CuAgHgSiSe2Te2 (Aem2)

CuAgHgSiSe2Te2 was modelled from Cu2HgSiSe2Te2 (Fmm2) by rearranging the Cu and Hg atoms into a pattern of space group Aem2, then replacing 50% of the Cu by Ag in an ordered pattern.

The geometry is from r2SCAN (VASP, 500 eV cutoff) under symmetry constraints. Single-point runs followed with the hybrid HSE06 (VASP). Values from PBEsol (VASP) follow a separate relaxation.

Computing times, on virtual CPUs of a shared AMD EPYC server
Method | k-points | One run
r2SCAN (VASP) | 4×4×3 | not given
PBEsol (VASP) | 4×4×3 | not given
TASK (VASP) | 4×4×3 | not given
r2SCAN+D3(BJ) (GPAW) | 4×4×3 | 9.2 min on 8 CPUs
r2SCANh (VASP) | 2×2×2 | not given
HSE06 (VASP) | 2×2×2 | not given
One run is the wall time to compute the 16-atom cell from scratch, at fixed geometry with those k-points, plus any analysis of its bands, orbitals and charges, which differs between methods.

Spin-orbit coupling is left out of the properties listed below, though the crystal holds Hg and Te. Optical values are for the mean permittivity over polarisations, from direct transitions, broadened by 0.1 eV or more, and lack excitons, local fields and phonons. They have a k-mesh of their own (6×6×4), which can leave them a few per cent off. For HSE06 they come from the transitions of r2SCAN, all moved by the difference between the direct gaps, which can jump by a few tenths of an eV where that gap changes its k-point or its bands. The onset of absorption is not the band gap. In tests on known crystals, it was typically 23% too low in PBEsol and 8% too low in r2SCAN, but 9% too high with the hybrid HSE06.

The crystal is orthorhombic (Aem2). Its primitive cell in extended XYZ format, in Å:
16
Lattice="0 4.3263 -5.6676 0 4.3263 5.6676 8.7736 0 0" pbc="T T T"
Si 4.352 4.326 3.055
Si 0.035 4.326 -2.612
Cu 2.193 6.49 -0.13
Cu 2.193 2.163 -0.13
Hg 6.58 2.163 0.187
Hg 6.58 6.49 0.187
Se 2.539 4.326 4.471
Se 6.773 4.326 -1.537
Se 6.387 4.326 4.131
Se 1.848 4.326 -1.197
Te 4.166 6.348 1.533
Te 0.221 2.022 1.533
Te 4.166 2.305 1.533
Te 0.221 6.631 1.533
Ag 4.134 4.326 -2.626
Ag 0.253 4.326 3.041

Band gap (eV): r2SCAN gives 0.61, HSE06 gives 1.24, PBEsol gives 0.23
Formation energy (eV/atom): r2SCAN gives −0.227, PBEsol gives −0.149
Volume per atom (Å³): r2SCAN gives 26.89, PBEsol gives 26.15
Onset of strong absorption (10 per μm), in eV: r2SCAN gives 1.60, HSE06 gives 2.13, PBEsol gives 1.33

In r2SCAN the valence edge is mainly Cu d and Se p. mBJ in the program VASP has no result, as it failed a test of convergence.

At 0 K, the machine-learned potential MACE-MPA-0+D3(BJ) finds no imaginary vibration at the zone centre.